Crystal record: RbKNaReO4 (I-4)

This crystal was derived from RbK2ReO4 (I-4) by replacing 50% of the K by Na in an ordered pattern.

We optimised the atoms and lattice with plane-wave PBEsol in GPAW, keeping the symmetry. We then ran the hybrid HSE06 (Quantum ESPRESSO) on the result. For comparison we relaxed it with the machine-learned potential MACE-MPA-0.

Computing times, on virtual CPUs of a shared Intel Xeon server
Method | k-points | One run
PBEsol (GPAW) | 5×5×5 | 2.6 min on 2 CPUs
r2SCAN (VASP) | 5×5×5 | not given
SCAN+rVV10 (VASP) | 5×5×5 | not given
HSE06 (Quantum ESPRESSO) | 3×3×3 | not given
revPBE0 (VASP) | 3×3×3 | not given
MACE-MPA-0 | n/a | under 1 s on 1 CPU
One run is the wall time to compute the 8-atom cell from scratch, at fixed geometry with those k-points, plus any analysis of its bands, orbitals and charges, which differs between methods. Semilocal runs correct the energies, forces and stresses of revPBE0 (VASP) for a coarse k-mesh, and a single run's time leaves them out.

The HSE06 k-mesh misses a band edge, which was reached by a step of 0.14 eV along the PBEsol bands. Spin-orbit coupling is left out of the properties listed below, though the crystal holds Re.

The crystal is tetragonal, I-4 (No. 82), with a = 6.105 Å, c = 7.615 Å. Its sites are O 8g (0.238, 0.342, 0.185); Na 2b (0, 0, 1/2); K 2d (1/2, 0, 1/4); Rb 2a (0, 0, 0); Re 2c (0, 1/2, 1/4). K has 4 O at 2.68 Å; Rb has 8 O at 2.91 to 3.04 Å; Na has 4 O at 2.34 Å.

At 0 K, PBEsol finds no imaginary vibration at the zone centre.

Property | Method and value
Band gap (eV) | PBEsol gives 1.67, HSE06 gives 3.10
Formation energy (eV/atom) | PBEsol gives −1.667, MACE-MPA-0 gives −1.761
Volume per atom (Å³) | PBEsol gives 17.74, MACE-MPA-0 gives 18.75
Bulk modulus (GPa) | PBEsol gives 37, MACE-MPA-0 gives 35
Harmonic-mean electron mass (m_e) | PBEsol gives 1.639
Shear modulus (GPa) | PBEsol gives 18, MACE-MPA-0 gives 17

In PBEsol the gap is indirect; the valence edge is mainly Re d and O p; the conduction edge is mainly Re d.